Tetragonal W4GeSi7 from first principles

The starting structure is that of WSi2 (I4/mmm), with 1/8 of the Si replaced by Ge in one ordered arrangement.

How was it computed?
We optimised the atoms and lattice with plane-wave r2SCAN in our DFT code, keeping the symmetry. For comparison we relaxed it with the hybrid HSE06 (our DFT code).

Computing times, on virtual CPUs of a shared AMD EPYC server
Method | k-points | One run
r2SCAN (our DFT code) | 7×7×4 | 63 s on 1 CPU
r2SCAN+SOC (our DFT code) | 7×7×4 | 1.9 min on 1 CPU
MS-PBEl (VASP) | 7×7×4 | not given
HSE06 (our DFT code) | 7×7×4 | 84 s on 4 CPUs
HSE12s+SOC (our DFT code) | 7×7×4 | 4 min on 16 CPUs
One run is the wall time to compute the 12-atom cell from scratch, at fixed geometry with those k-points, plus any analysis of its bands, orbitals and charges, which differs between methods.

The resistivity is only the part that phonons cause in a perfect, ordered crystal, by the Boltzmann equation with harmonic phonons and no thermal expansion. In tests, half of 74 compounds measured 1.1 to 2 times r2SCAN's value, or 1.2 to 2.1 times PBEsol's, in part from their defects. A quarter measured more, carbides often several times as much, and a few about a third less than was computed. Spin-orbit coupling is left out, and can matter with W: in tests with Ta, W, Re, Ir and Pt, leaving it out put the resistivity 4 to 36% low. The mean over directions is the inverse of the mean conductivity, and is near a polycrystal's value. HSE06 tends to make a metal's bands too wide and its moments too large, so a GGA is often nearer to measurement.

Where are the atoms?
{"space_group": "P4mm (No. 99)", "abc_angstrom": [4.563, 4.563, 7.849], "angles": [90, 90, 90], "sites": [["Si", "2c", 0, 0.5, 0.6656], ["Si", "2c", 0, 0.5, 0.3383], ["Si", "1a", 0, 0, 0.8322], ["Si", "1b", 0.5, 0.5, 0.1632], ["Si", "1b", 0.5, 0.5, 0.8344], ["Ge", "1a", 0, 0, 0.1658], ["W", "2c", 0, 0.5, 0.9971], ["W", "1a", 0, 0, 0.5031], ["W", "1b", 0.5, 0.5, 0.4993]]}

What does the calculation predict?
Method | Formation energy (eV/atom) | Volume per atom (Å³) | Resistivity from phonons at 300 K (mean over directions), in μΩ cm
r2SCAN | −0.246 | 13.62 | 11.7
HSE06 | −0.307 | 13.55 | n/a

It has no band gap in r2SCAN, and the states at the Fermi level are mainly W d. It has none in HSE06 or HSE12s+SOC either.

What is known of its stability?
At 0 K, r2SCAN finds no imaginary vibration in a supercell of 216 atoms.